Relaxed structures: Zn2Sn2As3Sb

Biaxial strain was applied to Zn2Sn2As3Sb in the (001) plane. Positive strain is tensile. Indices refer to the conventional cell of the ordered crystal (C2). On the tetragonal axes of the simpler crystal in which As and Sb aren't told apart, (001) is of the type {101}. The atoms and the rest of the lattice relaxed, so that the only stress is the imposed one.

Zn2Sn2As3Sb (C2), relaxed in SG4 (VASP):
{"group": "C2", "cell": {"a": 13.311, "b": 5.944, "c": 5.945, "beta": 116.35}, "sites": [["As", "2b", 0, 0.2085, 0.5], ["As", "4c", 0.2496, 0.7364, 0.772], ["Sb", "2a", 0, 0.77, 0], ["Sn", "4c", 0.1275, 0.4758, 0.3869], ["Zn", "4c", 0.1318, 0.0006, 0.867]]}

Zn2Sn2As3Sb (C2), relaxed in HSE06 (VASP):
{"group": "C2", "cell": {"a": 13.389, "b": 5.989, "c": 5.997, "beta": 116.43}, "sites": [["As", "2b", 0, 0.215, 0.5], ["As", "4c", 0.2498, 0.7368, 0.7665], ["Sb", "2a", 0, 0.7635, 0], ["Sn", "4c", 0.1278, 0.4763, 0.3874], ["Zn", "4c", 0.131, 0.9997, 0.8673]]}

Zn2Sn2As3Sb (C2), -0.8% biaxial strain in the (001) plane, relaxed in r2SCAN (our DFT code):
{"group": "C2", "cell": {"a": 13.277, "b": 5.928, "c": 6.013, "beta": 116.34}, "sites": [["As", "2b", 0, 0.21, 0.5], ["As", "4c", 0.2497, 0.7363, 0.7698], ["Sb", "2a", 0, 0.7672, 0], ["Sn", "4c", 0.1276, 0.4766, 0.3872], ["Zn", "4c", 0.1314, 0.0005, 0.8672]]}

Zn2Sn2As3Sb (C2), -0.8% biaxial strain in the (001) plane, relaxed in PBEsol (our DFT code):
{"group": "C2", "cell": {"a": 13.222, "b": 5.903, "c": 5.987, "beta": 116.26}, "sites": [["As", "2b", 0, 0.2069, 0.5], ["As", "4c", 0.2496, 0.736, 0.772], ["Sb", "2a", 0, 0.7696, 0], ["Sn", "4c", 0.1275, 0.4766, 0.387], ["Zn", "4c", 0.1317, 0.0012, 0.8672]]}

Zn2Sn2As3Sb (C2), -0.8% biaxial strain in the (001) plane, relaxed in SG4 (VASP):
{"group": "C2", "cell": {"a": 13.203, "b": 5.897, "c": 5.984, "beta": 116.25}, "sites": [["As", "2b", 0, 0.2066, 0.5], ["As", "4c", 0.2495, 0.7357, 0.7712], ["Sb", "2a", 0, 0.7702, 0], ["Sn", "4c", 0.1273, 0.4764, 0.3868], ["Zn", "4c", 0.1321, 0.0016, 0.8674]]}

Zn2Sn2As3Sb (C2), -0.8% biaxial strain in the (001) plane, relaxed in HISS (our DFT code):
{"group": "C2", "cell": {"a": 13.201, "b": 5.908, "c": 5.993, "beta": 116.32}, "sites": [["As", "2b", 0, 0.2139, 0.5], ["As", "4c", 0.2497, 0.7367, 0.7655], ["Sb", "2a", 0, 0.7619, 0], ["Sn", "4c", 0.1277, 0.4769, 0.3879], ["Zn", "4c", 0.1311, 0.0005, 0.868]]}

Zn2Sn2As3Sb (C2), -0.8% biaxial strain in the (001) plane, relaxed in HSE06 (VASP):
{"group": "C2", "cell": {"a": 13.286, "b": 5.939, "c": 6.029, "beta": 116.31}, "sites": [["As", "2b", 0, 0.213, 0.5], ["As", "4c", 0.2497, 0.7363, 0.766], ["Sb", "2a", 0, 0.7637, 0], ["Sn", "4c", 0.1276, 0.4768, 0.3874], ["Zn", "4c", 0.1313, 0.0006, 0.8677]]}

Zn2Sn2As3Sb (C2), -1.6% biaxial strain in the (001) plane, relaxed in r2SCAN (our DFT code):
{"group": "C2", "cell": {"a": 13.17, "b": 5.88, "c": 6.046, "beta": 116.21}, "sites": [["As", "2b", 0, 0.2082, 0.5], ["As", "4c", 0.2497, 0.7356, 0.7692], ["Sb", "2a", 0, 0.7674, 0], ["Sn", "4c", 0.1274, 0.4773, 0.3871], ["Zn", "4c", 0.1317, 0.0014, 0.8673]]}

Zn2Sn2As3Sb (C2), -1.6% biaxial strain in the (001) plane, relaxed in PBEsol (our DFT code):
{"group": "C2", "cell": {"a": 13.115, "b": 5.856, "c": 6.022, "beta": 116.14}, "sites": [["As", "2b", 0, 0.2049, 0.5], ["As", "4c", 0.2496, 0.7354, 0.7714], ["Sb", "2a", 0, 0.7696, 0], ["Sn", "4c", 0.1273, 0.4772, 0.3871], ["Zn", "4c", 0.132, 0.0022, 0.8675]]}

Zn2Sn2As3Sb (C2), -1.6% biaxial strain in the (001) plane, relaxed in SG4 (VASP):
{"group": "C2", "cell": {"a": 13.097, "b": 5.85, "c": 6.022, "beta": 116.13}, "sites": [["As", "2b", 0, 0.2045, 0.5], ["As", "4c", 0.2494, 0.7349, 0.7705], ["Sb", "2a", 0, 0.7703, 0], ["Sn", "4c", 0.1271, 0.477, 0.3867], ["Zn", "4c", 0.1324, 0.0027, 0.8677]]}

Zn2Sn2As3Sb (C2), -1.6% biaxial strain in the (001) plane, relaxed in HISS (our DFT code):
{"group": "C2", "cell": {"a": 13.095, "b": 5.86, "c": 6.024, "beta": 116.19}, "sites": [["As", "2b", 0, 0.2119, 0.5], ["As", "4c", 0.2496, 0.7362, 0.765], ["Sb", "2a", 0, 0.7619, 0], ["Sn", "4c", 0.1276, 0.4775, 0.388], ["Zn", "4c", 0.1313, 0.0015, 0.8684]]}

Zn2Sn2As3Sb (C2), -1.6% biaxial strain in the (001) plane, relaxed in HSE06 (VASP):
{"group": "C2", "cell": {"a": 13.179, "b": 5.891, "c": 6.062, "beta": 116.19}, "sites": [["As", "2b", 0, 0.211, 0.5], ["As", "4c", 0.2496, 0.7358, 0.7654], ["Sb", "2a", 0, 0.7636, 0], ["Sn", "4c", 0.1274, 0.4774, 0.3875], ["Zn", "4c", 0.1317, 0.0015, 0.8682]]}

Zn2Sn2As3Sb (C2), -2.4% biaxial strain in the (001) plane, relaxed in r2SCAN (our DFT code):
{"group": "C2", "cell": {"a": 13.063, "b": 5.832, "c": 6.079, "beta": 116.07}, "sites": [["As", "2b", 0, 0.2065, 0.5], ["As", "4c", 0.2496, 0.7347, 0.7687], ["Sb", "2a", 0, 0.7677, 0], ["Sn", "4c", 0.1272, 0.478, 0.387], ["Zn", "4c", 0.1319, 0.0023, 0.8673]]}

Zn2Sn2As3Sb (C2), -2.4% biaxial strain in the (001) plane, relaxed in PBEsol (our DFT code):
{"group": "C2", "cell": {"a": 13.009, "b": 5.808, "c": 6.057, "beta": 115.99}, "sites": [["As", "2b", 0, 0.2028, 0.5], ["As", "4c", 0.2495, 0.7346, 0.7708], ["Sb", "2a", 0, 0.7696, 0], ["Sn", "4c", 0.1271, 0.4779, 0.3872], ["Zn", "4c", 0.1323, 0.0033, 0.8678]]}

Zn2Sn2As3Sb (C2), -2.4% biaxial strain in the (001) plane, relaxed in SG4 (VASP):
{"group": "C2", "cell": {"a": 12.99, "b": 5.802, "c": 6.059, "beta": 115.98}, "sites": [["As", "2b", 0, 0.2023, 0.5], ["As", "4c", 0.2494, 0.7341, 0.7698], ["Sb", "2a", 0, 0.7705, 0], ["Sn", "4c", 0.1268, 0.4777, 0.3867], ["Zn", "4c", 0.1328, 0.0039, 0.8679]]}

Zn2Sn2As3Sb (C2), -2.4% biaxial strain in the (001) plane, relaxed in HISS (our DFT code):
{"group": "C2", "cell": {"a": 12.988, "b": 5.812, "c": 6.056, "beta": 116.05}, "sites": [["As", "2b", 0, 0.2099, 0.5], ["As", "4c", 0.2495, 0.7356, 0.7645], ["Sb", "2a", 0, 0.7619, 0], ["Sn", "4c", 0.1274, 0.4781, 0.388], ["Zn", "4c", 0.1317, 0.0025, 0.8688]]}

Zn2Sn2As3Sb (C2), -2.4% biaxial strain in the (001) plane, relaxed in HSE06 (VASP):
{"group": "C2", "cell": {"a": 13.072, "b": 5.843, "c": 6.094, "beta": 116.06}, "sites": [["As", "2b", 0, 0.2096, 0.5], ["As", "4c", 0.2496, 0.7344, 0.7649], ["Sb", "2a", 0, 0.7646, 0], ["Sn", "4c", 0.1272, 0.4782, 0.3868], ["Zn", "4c", 0.132, 0.0023, 0.8678]]}

Zn2Sn2As3Sb (C2), -2.4% biaxial strain in the (001) plane, other dimensions held, relaxed in r2SCAN (our DFT code):
{"group": "C2", "cell": {"a": 13.063, "b": 5.832, "c": 5.953, "beta": 115.9}, "sites": [["As", "2b", 0, 0.2071, 0.5], ["As", "4c", 0.2495, 0.7351, 0.7703], ["Sb", "2a", 0, 0.7684, 0], ["Sn", "4c", 0.1274, 0.4772, 0.3869], ["Zn", "4c", 0.1319, 0.002, 0.8672]]}

Zn2Sn2As3Sb (C2), -2.4% biaxial strain in the (001) plane, other dimensions held, relaxed in PBEsol (our DFT code):
{"group": "C2", "cell": {"a": 13.008, "b": 5.808, "c": 5.922, "beta": 115.81}, "sites": [["As", "2b", 0, 0.2037, 0.5], ["As", "4c", 0.2493, 0.735, 0.7724], ["Sb", "2a", 0, 0.7705, 0], ["Sn", "4c", 0.1273, 0.4771, 0.3869], ["Zn", "4c", 0.1322, 0.0029, 0.8675]]}

Zn2Sn2As3Sb (C2), -2.4% biaxial strain in the (001) plane, other dimensions held, relaxed in SG4 (VASP):
{"group": "C2", "cell": {"a": 12.99, "b": 5.802, "c": 5.917, "beta": 115.79}, "sites": [["As", "2b", 0, 0.2034, 0.5], ["As", "4c", 0.2492, 0.7345, 0.7717], ["Sb", "2a", 0, 0.7714, 0], ["Sn", "4c", 0.1271, 0.4769, 0.3865], ["Zn", "4c", 0.1326, 0.0033, 0.8674]]}

Zn2Sn2As3Sb (C2), -2.4% biaxial strain in the (001) plane, other dimensions held, relaxed in HISS (our DFT code):
{"group": "C2", "cell": {"a": 12.988, "b": 5.812, "c": 5.934, "beta": 115.89}, "sites": [["As", "2b", 0, 0.2102, 0.5], ["As", "4c", 0.2495, 0.7361, 0.7663], ["Sb", "2a", 0, 0.7626, 0], ["Sn", "4c", 0.1275, 0.4774, 0.3882], ["Zn", "4c", 0.1316, 0.0022, 0.8688]]}

Zn2Sn2As3Sb (C2), -2.4% biaxial strain in the (001) plane, other dimensions held, relaxed in HSE06 (VASP):
{"group": "C2", "cell": {"a": 13.072, "b": 5.843, "c": 5.969, "beta": 115.88}, "sites": [["As", "2b", 0, 0.2093, 0.5], ["As", "4c", 0.2495, 0.7357, 0.7666], ["Sb", "2a", 0, 0.7644, 0], ["Sn", "4c", 0.1274, 0.4773, 0.3876], ["Zn", "4c", 0.1319, 0.0022, 0.8685]]}
